Cu3Nb2S8 (P-3m1)

This crystal was built from Pd3V2S8 (P-3m1) by replacing V by Nb, then replacing Pd by Cu.

Method
Our DFT code relaxed the cell in r2SCAN+D3(BJ), with our DFT code's soft PAW datasets, plane waves to 500 eV, Gaussian smearing of 0.1 eV. That geometry also served for the hybrid HSE06+D3(BJ) (our DFT code) and PBEsol+SOC (VASP). A copy was also relaxed with rVV10 (our DFT code).

Computing times, on virtual CPUs of a shared AMD EPYC server
Method | k-points | One run
r2SCAN+D3(BJ) (our DFT code) | 5×5×5 | 96 s on 1 CPU
r2SCAN+D3(BJ) (VASP) | 5×5×5 | not given
rVV10 (our DFT code) | 5×5×5 | 58 s on 1 CPU
PBEsol+SOC (VASP) | 5×5×5 | not given
r2SCAN+rVV10 (our DFT code) | 5×5×5 | 41 s on 2 CPUs
HSE06+D3(BJ) (our DFT code) | 3×3×3 | 96 s on 2 CPUs
PBEsol+DMFT (w2dynamics) | 6×6×6 | not given
One run is the wall time to compute the 13-atom cell from scratch, at fixed geometry with those k-points, plus any analysis of its bands, orbitals and charges, which differs between methods. DMFT's k-points and times are for primitive cells, which can have fewer atoms, and one run covers its bands and all the iterations of its loop.

The formation energy's elemental references include the S8 molecule. The density of states is a broadened average over interpolated bands, and can be 20% or more from the value at the Fermi level itself. The spins were started parallel, and another order may lie lower.

Structure
Trigonal, P-3m1 (No. 164), with a = 7.267 Å, c = 6.085 Å
S 2d (2/3, 1/3, 0.284), 6i (0.1673, 0.3346, 0.197)
Nb 2d (1/3, 2/3, 0.347)
Cu 3e (0, 1/2, 0)

Properties
Band gap (eV): r2SCAN+D3(BJ) gives 0.07, HSE06+D3(BJ) gives 0.97, rVV10 gives 0.00, PBEsol+SOC gives 0.00
Formation energy (eV/atom): r2SCAN+D3(BJ) gives −0.570, rVV10 gives −0.526
Spin moment per atom (μB): r2SCAN+D3(BJ) gives 0.23, HSE06+D3(BJ) gives 0.23, rVV10 gives 0.17, PBEsol+SOC gives 0.12
Volume per atom (Å³): r2SCAN+D3(BJ) gives 21.41, rVV10 gives 22.49
Density of states within 0.4 eV of E_F (states/eV per atom): rVV10 gives 0.52, PBEsol+SOC gives 0.57

The r2SCAN+D3(BJ) gap is so narrow that the bands may be crossed or inverted. Dynamical mean-field theory (PBEsol+DMFT in w2dynamics; U = 9.4 eV and J = 0.98 eV on Cu d; U = 3 eV and J = 0.48 eV on Nb d; a static U of 3 eV on S p) describes the paramagnet at 600 K. Such results depend on U and J, and some true Mott insulators stay metals. The paramagnet is a Fermi liquid. It has a mass enhancement of 1.0 and no large unscreened d moment.